Relaxed structures: Ca2Mg5Y

One point defect at a time was put into Ca2Mg5Y: Ca vacancy; Ca interstitial; H interstitial. The perfect cell has 32 atoms. Its lattice was held, and the atoms relaxed.

Ca2Mg5Y (I4/mmm), relaxed in PBEsol:
{"group": "I4/mmm", "cell": {"a": 5.332, "c": 15.224}, "sites": [["Ca", "4e", 0, 0, 0.2535], ["Mg", "2b", 0, 0, 0.5], ["Mg", "8g", 0, 0.5, 0.1152], ["Y", "2a", 0, 0, 0]]}

A neutral Ca vacancy in Ca2Mg5Y (I4/mmm), 32-atom cell, relaxed in r2SCAN:
{"group": "I4mm", "cell": {"a": 7.605, "c": 30.823}, "sites": [["Ca", "2a", 0, 0, 0.3742], ["Ca", "2a", 0, 0, 0.6186], ["Ca", "2a", 0, 0, 0.8816], ["Ca", "4b", 0, 0.5, 0.1273], ["Ca", "4b", 0, 0.5, 0.373], ["Mg", "2a", 0, 0, 0.5063], ["Mg", "2a", 0, 0, 0.9949], ["Mg", "4b", 0, 0.5, 0.2473], ["Mg", "8c", 0.2188, 0.2188, 0.062], ["Mg", "8c", 0.2235, 0.2235, 0.1895], ["Mg", "8c", 0.2299, 0.2299, 0.805], ["Mg", "8c", 0.2414, 0.2414, 0.4445], ["Y", "2a", 0, 0, 0.259], ["Y", "2a", 0, 0, 0.7353], ["Y", "4b", 0, 0.5, 0.0037]]}

A neutral Ca vacancy in Ca2Mg5Y (I4/mmm), 32-atom cell, relaxed in PBEsol:
{"group": "I4mm", "cell": {"a": 7.541, "c": 30.448}, "sites": [["Ca", "2a", 0, 0, 0.3735], ["Ca", "2a", 0, 0, 0.6196], ["Ca", "2a", 0, 0, 0.8814], ["Ca", "4b", 0, 0.5, 0.1269], ["Ca", "4b", 0, 0.5, 0.3735], ["Mg", "2a", 0, 0, 0.5071], ["Mg", "2a", 0, 0, 0.9948], ["Mg", "4b", 0, 0.5, 0.2471], ["Mg", "8c", 0.2198, 0.2198, 0.0625], ["Mg", "8c", 0.2249, 0.2249, 0.1888], ["Mg", "8c", 0.2315, 0.2315, 0.8054], ["Mg", "8c", 0.2407, 0.2407, 0.4442], ["Y", "2a", 0, 0, 0.2582], ["Y", "2a", 0, 0, 0.7361], ["Y", "4b", 0, 0.5, 0.0036]]}

A neutral Ca interstitial in Ca2Mg5Y (I4/mmm), 32-atom cell, relaxed in r2SCAN:
{"group": "P-1", "cell": {"a": 7.605, "b": 7.605, "c": 16.323, "alpha": 103.47, "beta": 103.47, "gamma": 90.0}, "sites": [["Ca", "1e", 0.5, 0.5, 0], ["Ca", "2i", 0.1307, 0.6249, 0.2592], ["Ca", "2i", 0.1355, 0.1268, 0.2625], ["Ca", "2i", 0.3426, 0.4005, 0.744], ["Ca", "2i", 0.3663, 0.8723, 0.7415], ["Mg", "2i", 0.0497, 0.5565, 0.6053], ["Mg", "2i", 0.0573, 0.0594, 0.6108], ["Mg", "2i", 0.1144, 0.9509, 0.0622], ["Mg", "2i", 0.1623, 0.72, 0.8824], ["Mg", "2i", 0.1892, 0.1825, 0.8758], ["Mg", "2i", 0.255, 0.7548, 0.4998], ["Mg", "2i", 0.3079, 0.3156, 0.1249], ["Mg", "2i", 0.3676, 0.7777, 0.147], ["Mg", "2i", 0.4493, 0.4458, 0.3889], ["Mg", "2i", 0.4507, 0.9312, 0.3814], ["Y", "1c", 0, 0.5, 0], ["Y", "1d", 0.5, 0, 0], ["Y", "2i", 0.255, 0.243, 0.4978]]}

A neutral Ca interstitial in Ca2Mg5Y (I4/mmm), 32-atom cell, relaxed in PBEsol:
{"group": "P-1", "cell": {"a": 7.541, "b": 7.541, "c": 16.131, "alpha": 103.52, "beta": 103.52, "gamma": 90.0}, "sites": [["Ca", "1e", 0.5, 0.5, 0], ["Ca", "2i", 0.13, 0.6244, 0.2591], ["Ca", "2i", 0.1354, 0.1268, 0.2624], ["Ca", "2i", 0.3414, 0.3995, 0.7424], ["Ca", "2i", 0.3662, 0.8722, 0.742], ["Mg", "2i", 0.0492, 0.5579, 0.6056], ["Mg", "2i", 0.057, 0.0586, 0.6113], ["Mg", "2i", 0.1173, 0.9493, 0.0614], ["Mg", "2i", 0.1647, 0.7166, 0.8816], ["Mg", "2i", 0.1892, 0.184, 0.8757], ["Mg", "2i", 0.2557, 0.7553, 0.4996], ["Mg", "2i", 0.3102, 0.3171, 0.1254], ["Mg", "2i", 0.3693, 0.7761, 0.1483], ["Mg", "2i", 0.4486, 0.4446, 0.3882], ["Mg", "2i", 0.4499, 0.9317, 0.3808], ["Y", "1c", 0, 0.5, 0], ["Y", "1d", 0.5, 0, 0], ["Y", "2i", 0.2556, 0.2432, 0.4983]]}

A neutral H interstitial in Ca2Mg5Y (I4/mmm), 32-atom cell, relaxed in r2SCAN:
{"group": "I-42m", "cell": {"a": 7.605, "c": 30.823}, "sites": [["Ca", "8i", 0.2432, 0.2432, 0.998], ["Ca", "8i", 0.2497, 0.2497, 0.7523], ["H", "2a", 0, 0, 0], ["Mg", "4e", 0, 0, 0.0708], ["Mg", "4e", 0, 0, 0.1823], ["Mg", "4e", 0, 0, 0.3168], ["Mg", "4e", 0, 0, 0.4346], ["Mg", "8h", 0, 0.5, 0.0676], ["Mg", "8h", 0, 0.5, 0.1821], ["Mg", "8i", 0.2475, 0.2475, 0.3753], ["Y", "8i", 0.2473, 0.2473, 0.625]]}

A neutral H interstitial in Ca2Mg5Y (I4/mmm), 32-atom cell, relaxed in PBEsol:
{"group": "C2", "cell": {"a": 31.367, "b": 7.541, "c": 7.541, "beta": 103.91}, "sites": [["Ca", "4c", 0.0017, 0.3857, 0.7593], ["Ca", "4c", 0.0017, 0.8705, 0.2441], ["Ca", "4c", 0.2481, 0.8778, 0.4978], ["Ca", "4c", 0.2481, 0.3783, 0.9983], ["H", "2a", 0, 0.6281, 0], ["Mg", "4c", 0.0648, 0.1281, 0.5648], ["Mg", "4c", 0.0674, 0.6281, 0.5674], ["Mg", "4c", 0.0674, 0.1281, 0.0674], ["Mg", "4c", 0.0712, 0.6281, 0.0712], ["Mg", "4c", 0.1248, 0.3747, 0.8713], ["Mg", "4c", 0.1248, 0.8815, 0.3782], ["Mg", "4c", 0.1824, 0.628, 0.1824], ["Mg", "4c", 0.1825, 0.1281, 0.1825], ["Mg", "4c", 0.1825, 0.6281, 0.6825], ["Mg", "4c", 0.1837, 0.1281, 0.6837], ["Y", "4c", 0.1252, 0.3746, 0.3787], ["Y", "4c", 0.1252, 0.8816, 0.8717]]}
